Relaxed structures: Ge2Al2Se5

Sheets with different numbers of (0001) layers were taken from layered Ge2Al2Se5, stacked as in the bulk. Indices refer to the conventional cell of the ordered crystal (P-3m1). Each sheet stands free in vacuum, and its atoms and in-plane lattice relaxed.

A sheet of Ge2Al2Se5 (P-3m1), 1 layer, relaxed in rVV10:
9
Lattice="3.8537 0 0 -1.9268 3.3374 0 0 0 25.8161" pbc="T T F"
Se 1.927 1.112 6.491
Al 0 0 7.684
Se 0 2.225 9.421
Ge 1.927 1.112 11.182
Se 0 0 12.908
Ge 0 2.225 14.634
Se 1.927 1.112 16.395
Al 0 0 18.132
Se 0 2.225 19.326

A sheet of Ge2Al2Se5 (P-3m1), 2 layers, relaxed in rVV10:
18
Lattice="3.8557 0 0 -1.9278 3.3391 0 0 0 41.7937" pbc="T T F"
Se 1.928 1.113 6.489
Al 0 0 7.682
Se 0 2.226 9.419
Ge 1.928 1.113 11.178
Se 0 0 12.904
Ge 0 2.226 14.629
Se 1.928 1.113 16.391
Al 0 0 18.123
Se 0 2.226 19.317
Se 1.928 1.113 22.477
Al 0 0 23.671
Se 0 2.226 25.403
Ge 1.928 1.113 27.165
Se 0 0 28.889
Ge 0 2.226 30.616
Se 1.928 1.113 32.375
Al 0 0 34.112
Se 0 2.226 35.304
